Crystal record: La3Ta2N5O2 (I4/mmm)

The starting structure is a calculated one from the Alexandria database (agm004491290).

Method
We optimised the atoms and lattice with plane-wave r2SCAN in VASP, keeping the symmetry. We then ran the hybrid HSE06 (VASP) on the result. For comparison we relaxed it with PBEsol (VASP).

Computing times, on virtual CPUs of a shared AMD EPYC server
Method | k-points | One run
r2SCAN (VASP) | 8×8×8 | 3.6 min on 8 CPUs
PBEsol (VASP) | 8×8×8 | 4.7 min on 4 CPUs
SCAN (VASP) | 8×8×8 | 7.1 min on 4 CPUs
HSE06 (VASP) | 4×4×4 | 43 min on 16 CPUs
One run is the wall time to compute the 12-atom cell from scratch, at fixed geometry with those k-points, plus any analysis of its bands, orbitals and charges, which differs between methods. Semilocal runs correct the energies, forces and stresses of HSE06 (VASP) for a coarse k-mesh, and a single run's time leaves them out.

A machine-learned potential finds that this structure, once disturbed, distorts and gains at least 36 meV per atom. The HSE06 k-mesh is coarse, which can put its gap about 0.05 eV off.

Structure
data_La3Ta2N5O2
_symmetry_space_group_name_H-M 'I4/mmm'
_symmetry_Int_Tables_number 139
_cell_length_a 4.072
_cell_length_b 4.072
_cell_length_c 20.652
_cell_angle_alpha 90
_cell_angle_beta 90
_cell_angle_gamma 90
loop_
_atom_site_label
_atom_site_fract_x
_atom_site_fract_y
_atom_site_fract_z
N1 0 0 0.5
N2 0 0.5 0.1041
O1 0 0 0.2955
La1 0 0 0
La2 0 0 0.182
Ta1 0 0 0.4039

Ta has 5 N at 1.99 to 2.04 and 1 O at 2.24 Å.

Properties
Property | Method and value
Band gap (eV) | r2SCAN gives 0.82, HSE06 gives 1.26, PBEsol gives 0.42
Formation energy (eV/atom) | r2SCAN gives −2.195, PBEsol gives −2.028
Volume per atom (Å³) | r2SCAN gives 14.27, PBEsol gives 14.03
Harmonic-mean electron mass (m_e) | r2SCAN gives 0.191, PBEsol gives 0.129
Harmonic-mean hole mass (m_e) | r2SCAN gives 1.04, PBEsol gives 0.21

In r2SCAN the valence edge is mainly N p; the conduction edge is mainly Ta d.

Stability
At 0 K, the machine-learned potential MACE-MPA-0 finds it unstable, with imaginary vibration at the zone centre (down to 43i cm⁻¹).